Relaxed structures: InAl2As2Sb

In InAl2As2Sb, every Sb atom was replaced by P or Bi. Each began in the structure of InAl2As2Sb, and the atoms and the lattice relaxed within its symmetry.

InAl2As2Sb (Pm), relaxed in r2SCAN (our DFT code):
{"group": "Pm", "cell": {"a": 7.325, "b": 4.213, "c": 10.33, "beta": 90.35}, "sites": [["Al", "1a", 0.3394, 0, 0.676], ["Al", "1a", 0.6474, 0, 0.3326], ["Al", "1b", 0.4893, 0.5, 0.0054], ["Al", "1b", 0.8264, 0.5, 0.6437], ["As", "1a", 0.3553, 0, 0.9171], ["As", "1a", 0.6567, 0, 0.5726], ["As", "1b", 0.1716, 0.5, 0.6083], ["As", "1b", 0.5104, 0.5, 0.2458], ["In", "1a", 0.0152, 0, 0.99], ["In", "1b", 0.1866, 0.5, 0.3534], ["Sb", "1a", 0.9885, 0, 0.2576], ["Sb", "1b", 0.8133, 0.5, 0.8975]]}

InAl2As2Sb (Pm), relaxed in PBEsol+D3 (GPAW):
{"group": "Pm", "cell": {"a": 7.25, "b": 4.186, "c": 10.243, "beta": 90.38}, "sites": [["Al", "1a", 0.3397, 0, 0.6761], ["Al", "1a", 0.6482, 0, 0.3316], ["Al", "1b", 0.4886, 0.5, 0.0058], ["Al", "1b", 0.8257, 0.5, 0.6425], ["As", "1a", 0.355, 0, 0.9175], ["As", "1a", 0.6563, 0, 0.5721], ["As", "1b", 0.1712, 0.5, 0.6093], ["As", "1b", 0.5101, 0.5, 0.2461], ["In", "1a", 0.0143, 0, 0.9897], ["In", "1b", 0.187, 0.5, 0.3548], ["Sb", "1a", 0.9908, 0, 0.2573], ["Sb", "1b", 0.8131, 0.5, 0.8972]]}

InAl2As2Sb (Pm), relaxed in SOGGA11 (VASP):
{"group": "Pm", "cell": {"a": 7.306, "b": 4.215, "c": 10.318, "beta": 90.71}, "sites": [["Al", "1a", 0.3413, 0, 0.6767], ["Al", "1a", 0.6457, 0, 0.331], ["Al", "1b", 0.4875, 0.5, 0.0086], ["Al", "1b", 0.8223, 0.5, 0.6388], ["As", "1a", 0.3648, 0, 0.9167], ["As", "1a", 0.6538, 0, 0.5698], ["As", "1b", 0.1692, 0.5, 0.6173], ["As", "1b", 0.5113, 0.5, 0.2463], ["In", "1a", 0.0202, 0, 0.9848], ["In", "1b", 0.1887, 0.5, 0.3601], ["Sb", "1a", 0.9878, 0, 0.2563], ["Sb", "1b", 0.8074, 0.5, 0.8938]]}

InAl2As2Sb (Pm), relaxed in LDA (CP2K):
{"group": "Pm", "cell": {"a": 7.241, "b": 4.176, "c": 10.22, "beta": 90.31}, "sites": [["Al", "1a", 0.3393, 0, 0.6756], ["Al", "1a", 0.6477, 0, 0.3327], ["Al", "1b", 0.4888, 0.5, 0.0056], ["Al", "1b", 0.8263, 0.5, 0.6438], ["As", "1a", 0.3559, 0, 0.917], ["As", "1a", 0.657, 0, 0.5728], ["As", "1b", 0.1713, 0.5, 0.6086], ["As", "1b", 0.5111, 0.5, 0.246], ["In", "1a", 0.0147, 0, 0.9896], ["In", "1b", 0.1861, 0.5, 0.3533], ["Sb", "1a", 0.9889, 0, 0.2574], ["Sb", "1b", 0.813, 0.5, 0.8976]]}

InAl2As2P (Pm), relaxed in PBEsol (our DFT code):
{"group": "Pm", "cell": {"a": 7.02, "b": 4.065, "c": 9.927, "beta": 90.1}, "sites": [["Al", "1a", 0.3377, 0, 0.3294], ["Al", "1a", 0.6717, 0, 0.6675], ["Al", "1b", 0.5078, 0.5, 0.0019], ["Al", "1b", 0.8277, 0.5, 0.332], ["As", "1a", 0.3474, 0, 0.0824], ["As", "1a", 0.6671, 0, 0.4189], ["As", "1b", 0.166, 0.5, 0.401], ["As", "1b", 0.5161, 0.5, 0.7542], ["In", "1a", 0.9909, 0, 0.0044], ["In", "1b", 0.164, 0.5, 0.6653], ["P", "1a", 0.9862, 0, 0.7491], ["P", "1b", 0.8174, 0.5, 0.0941]]}

InAl2As2P (Pm), relaxed in PBEsol+D3 (GPAW):
{"group": "Pm", "cell": {"a": 6.984, "b": 4.047, "c": 9.88, "beta": 90.11}, "sites": [["Al", "1a", 0.3378, 0, 0.3294], ["Al", "1a", 0.6721, 0, 0.6676], ["Al", "1b", 0.5076, 0.5, 0.0018], ["Al", "1b", 0.8277, 0.5, 0.332], ["As", "1a", 0.3464, 0, 0.082], ["As", "1a", 0.6673, 0, 0.4189], ["As", "1b", 0.166, 0.5, 0.4014], ["As", "1b", 0.5158, 0.5, 0.754], ["In", "1a", 0.9903, 0, 0.0044], ["In", "1b", 0.1641, 0.5, 0.6653], ["P", "1a", 0.9872, 0, 0.7493], ["P", "1b", 0.8177, 0.5, 0.0938]]}

InAl2As2Bi (Pm), relaxed in PBEsol (our DFT code):
{"group": "Pm", "cell": {"a": 7.416, "b": 4.222, "c": 10.406, "beta": 90.36}, "sites": [["Al", "1a", 0.3417, 0, 0.6761], ["Al", "1a", 0.639, 0, 0.3336], ["Al", "1b", 0.4845, 0.5, 0.0091], ["Al", "1b", 0.8275, 0.5, 0.6355], ["As", "1a", 0.3609, 0, 0.9165], ["As", "1a", 0.6555, 0, 0.5712], ["As", "1b", 0.1729, 0.5, 0.6124], ["As", "1b", 0.5061, 0.5, 0.2471], ["Bi", "1a", 0.9852, 0, 0.2572], ["Bi", "1b", 0.8106, 0.5, 0.8948], ["In", "1a", 0.0254, 0, 0.9866], ["In", "1b", 0.1907, 0.5, 0.36]]}

InAl2As2Bi (Pm), relaxed in PBEsol+D3 (GPAW):
{"group": "Pm", "cell": {"a": 7.345, "b": 4.207, "c": 10.354, "beta": 90.43}, "sites": [["Al", "1a", 0.3415, 0, 0.6771], ["Al", "1a", 0.6408, 0, 0.332], ["Al", "1b", 0.484, 0.5, 0.0088], ["Al", "1b", 0.8263, 0.5, 0.6354], ["As", "1a", 0.3593, 0, 0.9171], ["As", "1a", 0.6546, 0, 0.57], ["As", "1b", 0.1726, 0.5, 0.6128], ["As", "1b", 0.5067, 0.5, 0.2466], ["Bi", "1a", 0.9887, 0, 0.2578], ["Bi", "1b", 0.8104, 0.5, 0.8943], ["In", "1a", 0.0231, 0, 0.9871], ["In", "1b", 0.192, 0.5, 0.3611]]}

InAl2As2Bi (Pm), relaxed in SOGGA11 (VASP):
{"group": "Pm", "cell": {"a": 7.475, "b": 4.162, "c": 10.422, "beta": 90.62}, "sites": [["Al", "1a", 0.3445, 0, 0.6764], ["Al", "1a", 0.6343, 0, 0.3334], ["Al", "1b", 0.4907, 0.5, 0.0123], ["Al", "1b", 0.8234, 0.5, 0.631], ["As", "1a", 0.3764, 0, 0.9141], ["As", "1a", 0.6508, 0, 0.5695], ["As", "1b", 0.1676, 0.5, 0.6218], ["As", "1b", 0.4996, 0.5, 0.248], ["Bi", "1a", 0.9759, 0, 0.2528], ["Bi", "1b", 0.8095, 0.5, 0.8915], ["In", "1a", 0.0404, 0, 0.9819], ["In", "1b", 0.187, 0.5, 0.3673]]}

InAl2As2Bi (Pm), relaxed in LDA (CP2K):
{"group": "Pm", "cell": {"a": 7.329, "b": 4.199, "c": 10.324, "beta": 90.35}, "sites": [["Al", "1a", 0.3407, 0, 0.6764], ["Al", "1a", 0.6411, 0, 0.3332], ["Al", "1b", 0.4846, 0.5, 0.0083], ["Al", "1b", 0.8268, 0.5, 0.638], ["As", "1a", 0.3596, 0, 0.9166], ["As", "1a", 0.6557, 0, 0.571], ["As", "1b", 0.1727, 0.5, 0.6111], ["As", "1b", 0.5081, 0.5, 0.2466], ["Bi", "1a", 0.987, 0, 0.2576], ["Bi", "1b", 0.8111, 0.5, 0.8957], ["In", "1a", 0.0225, 0, 0.9873], ["In", "1b", 0.1901, 0.5, 0.3583]]}

InAl2As2Bi (Pm), held on the lattice of InAl2As2Sb, relaxed in r2SCAN (our DFT code):
{"group": "Pm", "cell": {"a": 7.325, "b": 4.213, "c": 10.33, "beta": 90.35}, "sites": [["Al", "1a", 0.3414, 0, 0.6772], ["Al", "1a", 0.6397, 0, 0.3325], ["Al", "1b", 0.4838, 0.5, 0.0083], ["Al", "1b", 0.8269, 0.5, 0.6367], ["As", "1a", 0.3603, 0, 0.917], ["As", "1a", 0.6554, 0, 0.5703], ["As", "1b", 0.1735, 0.5, 0.6125], ["As", "1b", 0.5084, 0.5, 0.2461], ["Bi", "1a", 0.987, 0, 0.2581], ["Bi", "1b", 0.8102, 0.5, 0.8946], ["In", "1a", 0.0225, 0, 0.9869], ["In", "1b", 0.191, 0.5, 0.3595]]}

InAl2As2Bi (Pm), held on the lattice of InAl2As2Sb, relaxed in PBEsol (our DFT code):
{"group": "Pm", "cell": {"a": 7.296, "b": 4.207, "c": 10.297, "beta": 90.36}, "sites": [["Al", "1a", 0.3427, 0, 0.6767], ["Al", "1a", 0.6384, 0, 0.3328], ["Al", "1b", 0.4824, 0.5, 0.0098], ["Al", "1b", 0.8274, 0.5, 0.6343], ["As", "1a", 0.3626, 0, 0.9168], ["As", "1a", 0.6562, 0, 0.5705], ["As", "1b", 0.1739, 0.5, 0.6143], ["As", "1b", 0.507, 0.5, 0.2473], ["Bi", "1a", 0.9863, 0, 0.2569], ["Bi", "1b", 0.8088, 0.5, 0.8938], ["In", "1a", 0.024, 0, 0.9853], ["In", "1b", 0.1901, 0.5, 0.3614]]}

InAl2As2Bi (Pm), held on the lattice of InAl2As2Sb, relaxed in PBEsol+D3 (GPAW):
{"group": "Pm", "cell": {"a": 7.25, "b": 4.186, "c": 10.243, "beta": 90.38}, "sites": [["Al", "1a", 0.3426, 0, 0.6773], ["Al", "1a", 0.6403, 0, 0.3313], ["Al", "1b", 0.4821, 0.5, 0.0095], ["Al", "1b", 0.8265, 0.5, 0.6339], ["As", "1a", 0.3608, 0, 0.9174], ["As", "1a", 0.6553, 0, 0.5695], ["As", "1b", 0.1735, 0.5, 0.6149], ["As", "1b", 0.5072, 0.5, 0.247], ["Bi", "1a", 0.9894, 0, 0.2575], ["Bi", "1b", 0.8087, 0.5, 0.8934], ["In", "1a", 0.0221, 0, 0.9859], ["In", "1b", 0.1915, 0.5, 0.3625]]}
